Relaxed structures: TaWS2Se2

One point defect at a time was put into TaWS2Se2: S vacancy (next to 3 W); W vacancy. The perfect cell has 24 atoms. Its lattice was held, and the atoms relaxed.

TaWS2Se2 (R3m), relaxed in r2SCAN+rVV10:
{"group": "R3m", "cell": {"a": 3.314, "c": 37.893}, "sites": [["S", "3a", 0, 0, 0.2895], ["S", "3a", 0, 0, 0.8775], ["Se", "3a", 0, 0, 0.3731], ["Se", "3a", 0, 0, 0.7916], ["Ta", "3a", 0, 0, 0.5039], ["W", "3a", 0, 0, 0.9957]]}

A neutral S vacancy (next to 3 W) in TaWS2Se2 (R3m), 24-atom cell, relaxed in r2SCAN+rVV10:
{"group": "R3m", "cell": {"a": 6.627, "c": 37.893}, "sites": [["S", "3a", 0, 0, 0.1211], ["S", "9b", 0.0021, 0.501, 0.7103], ["S", "9b", 0.1689, 0.3378, 0.4561], ["Se", "3a", 0, 0, 0.2096], ["Se", "3a", 0, 0, 0.6275], ["Se", "9b", 0.1668, 0.3335, 0.541], ["Se", "9b", 0.1692, 0.3384, 0.9605], ["Ta", "3a", 0, 0, 0.4955], ["Ta", "9b", 0.1721, 0.3442, 0.8294], ["W", "3a", 0, 0, 0.0043], ["W", "9b", 0.1694, 0.3387, 0.338]]}

A neutral S vacancy (next to 3 W) in TaWS2Se2 (R3m), 24-atom cell, relaxed in rVV10:
{"group": "R3m", "cell": {"a": 6.719, "c": 37.94}, "sites": [["S", "3a", 0, 0, 0.8784], ["S", "9b", 0.0014, 0.5007, 0.8784], ["S", "9b", 0.1676, 0.3352, 0.6223], ["Se", "3a", 0, 0, 0.3732], ["Se", "3a", 0, 0, 0.7911], ["Se", "9b", 0.0047, 0.5024, 0.3733], ["Se", "9b", 0.1669, 0.3338, 0.1246], ["Ta", "3a", 0, 0, 0.5045], ["Ta", "9b", 0.0007, 0.5003, 0.5042], ["W", "3a", 0, 0, 0.9953], ["W", "9b", 0.0063, 0.5031, 0.9951]]}

A neutral W vacancy in TaWS2Se2 (R3m), 24-atom cell, relaxed in r2SCAN+rVV10:
{"group": "R3m", "cell": {"a": 6.627, "c": 37.893}, "sites": [["S", "3a", 0, 0, 0.2106], ["S", "3a", 0, 0, 0.6206], ["S", "9b", 0.167, 0.3341, 0.5434], ["S", "9b", 0.1678, 0.3356, 0.9558], ["Se", "3a", 0, 0, 0.1301], ["Se", "3a", 0, 0, 0.7091], ["Se", "9b", 0.1672, 0.3344, 0.0409], ["Se", "9b", 0.173, 0.3459, 0.4594], ["Ta", "3a", 0, 0, 0.9956], ["Ta", "9b", 0.1721, 0.3442, 0.329], ["W", "9b", 0.0187, 0.5094, 0.5062]]}

A neutral W vacancy in TaWS2Se2 (R3m), 24-atom cell, relaxed in rVV10:
{"group": "R3m", "cell": {"a": 6.719, "c": 37.94}, "sites": [["S", "3a", 0, 0, 0.3793], ["S", "3a", 0, 0, 0.7888], ["S", "9b", 0.1668, 0.3335, 0.7117], ["S", "9b", 0.1668, 0.3336, 0.1228], ["Se", "3a", 0, 0, 0.2911], ["Se", "3a", 0, 0, 0.8705], ["Se", "9b", 0.0009, 0.5004, 0.2914], ["Se", "9b", 0.0109, 0.5054, 0.8745], ["Ta", "3a", 0, 0, 0.0042], ["Ta", "9b", 0.0043, 0.5021, 0.0046], ["W", "9b", 0.1754, 0.3507, 0.8269]]}
